Relaxed structures: WPtS2Se2

In WPtS2Se2, every W atom was replaced by Nb, Sn or Ta. Each began in the structure of WPtS2Se2, and the atoms and the lattice relaxed within its symmetry.

WPtS2Se2 (C2/m), unstable to distortion according to a learned potential, relaxed in LDA (SIESTA):
{"group": "C2/m", "cell": {"a": 11.897, "b": 3.432, "c": 6.299, "beta": 117.1}, "sites": [["Pt", "2a", 0, 0, 0], ["S", "4i", 0.1158, 0.5, 0.2789], ["Se", "4i", 0.1429, 0, 0.795], ["W", "2d", 0, 0.5, 0.5]]}

NbPtS2Se2 (C2/m), unstable to distortion according to a learned potential, relaxed in r2SCAN+rVV10 (our DFT code):
{"group": "C2/m", "cell": {"a": 13.171, "b": 3.562, "c": 6.116, "beta": 115.61}, "sites": [["Nb", "2d", 0, 0.5, 0.5], ["Pt", "2a", 0, 0, 0], ["S", "4i", 0.1107, 0.5, 0.2638], ["Se", "4i", 0.1328, 0, 0.7965]]}

NbPtS2Se2 (C2/m), unstable to distortion according to a learned potential, relaxed in LDA (SIESTA):
{"group": "C2/m", "cell": {"a": 12.497, "b": 3.517, "c": 6.048, "beta": 116.23}, "sites": [["Nb", "2d", 0, 0.5, 0.5], ["Pt", "2a", 0, 0, 0], ["S", "4i", 0.1175, 0.5, 0.2688], ["Se", "4i", 0.1424, 0, 0.7989]]}

SnPtS2Se2 (C2/m), relaxed in r2SCAN+rVV10 (our DFT code):
{"group": "C2/m", "cell": {"a": 13.369, "b": 3.67, "c": 6.349, "beta": 115.94}, "sites": [["Pt", "2a", 0, 0, 0], ["S", "4i", 0.1047, 0.5, 0.244], ["Se", "4i", 0.1285, 0, 0.8034], ["Sn", "2d", 0, 0.5, 0.5]]}

SnPtS2Se2 (C2/m), relaxed in rVV10 (our DFT code):
{"group": "C2/m", "cell": {"a": 13.149, "b": 3.751, "c": 6.512, "beta": 117.21}, "sites": [["Pt", "2a", 0, 0, 0], ["S", "4i", 0.1091, 0.5, 0.2477], ["Se", "4i", 0.1345, 0, 0.8099], ["Sn", "2d", 0, 0.5, 0.5]]}

SnPtS2Se2 (C2/m), relaxed in LDA (SIESTA):
{"group": "C2/m", "cell": {"a": 12.605, "b": 3.659, "c": 6.362, "beta": 117.06}, "sites": [["Pt", "2a", 0, 0, 0], ["S", "4i", 0.111, 0.5, 0.2455], ["Se", "4i", 0.139, 0, 0.8125], ["Sn", "2d", 0, 0.5, 0.5]]}

TaPtS2Se2 (C2/m), unstable to distortion according to a learned potential, relaxed in r2SCAN+rVV10 (our DFT code):
{"group": "C2/m", "cell": {"a": 13.207, "b": 3.571, "c": 6.112, "beta": 115.5}, "sites": [["Pt", "2a", 0, 0, 0], ["S", "4i", 0.1099, 0.5, 0.2659], ["Se", "4i", 0.1311, 0, 0.793], ["Ta", "2d", 0, 0.5, 0.5]]}

TaPtS2Se2 (C2/m), unstable to distortion according to a learned potential, relaxed in LDA (SIESTA):
{"group": "C2/m", "cell": {"a": 12.567, "b": 3.519, "c": 6.014, "beta": 116.03}, "sites": [["Pt", "2a", 0, 0, 0], ["S", "4i", 0.1168, 0.5, 0.271], ["Se", "4i", 0.1407, 0, 0.7959], ["Ta", "2d", 0, 0.5, 0.5]]}
